Relaxed structures: Nb3Co2NiSi3

In Nb3Co2NiSi3, every Ni atom was replaced by Ru, Pd or Pt. Each began in the structure of Nb3Co2NiSi3, and the atoms and the lattice relaxed within its symmetry.

Nb3Co2RuSi3 (P3m1), relaxed in PBEsol (VASP):
{"group": "P3m1", "cell": {"a": 3.913, "c": 10.477}, "sites": [["Co", "1b", "1/3", "2/3", 0.6566], ["Co", "1c", "2/3", "1/3", 0.3354], ["Nb", "1a", 0, 0, 0.2568], ["Nb", "1a", 0, 0, 0.7577], ["Nb", "1c", "2/3", "1/3", 0.5629], ["Ru", "1a", 0, 0, 0.0045], ["Si", "1b", "1/3", "2/3", 0.4119], ["Si", "1b", "1/3", "2/3", 0.9121], ["Si", "1c", "2/3", "1/3", 0.1021]]}

Nb3Co2PdSi3 (P3m1), relaxed in PBEsol (VASP):
{"group": "P3m1", "cell": {"a": 3.899, "c": 10.655}, "sites": [["Co", "1b", "1/3", "2/3", 0.65], ["Co", "1c", "2/3", "1/3", 0.3355], ["Nb", "1a", 0, 0, 0.2626], ["Nb", "1a", 0, 0, 0.7538], ["Nb", "1c", "2/3", "1/3", 0.5631], ["Pd", "1a", 0, 0, 0.0113], ["Si", "1b", "1/3", "2/3", 0.4133], ["Si", "1b", "1/3", "2/3", 0.9023], ["Si", "1c", "2/3", "1/3", 0.1081]]}

Nb3Co2PtSi3 (P3m1), spin-polarized, relaxed in PBEsol (VASP):
{"group": "P3m1", "cell": {"a": 3.928, "c": 10.515}, "sites": [["Co", "1b", "1/3", "2/3", 0.6544], ["Co", "1c", "2/3", "1/3", 0.3343], ["Nb", "1a", 0, 0, 0.2631], ["Nb", "1a", 0, 0, 0.7515], ["Nb", "1c", "2/3", "1/3", 0.5643], ["Pt", "1a", 0, 0, 0.0087], ["Si", "1b", "1/3", "2/3", 0.4147], ["Si", "1b", "1/3", "2/3", 0.9027], ["Si", "1c", "2/3", "1/3", 0.1062]]}
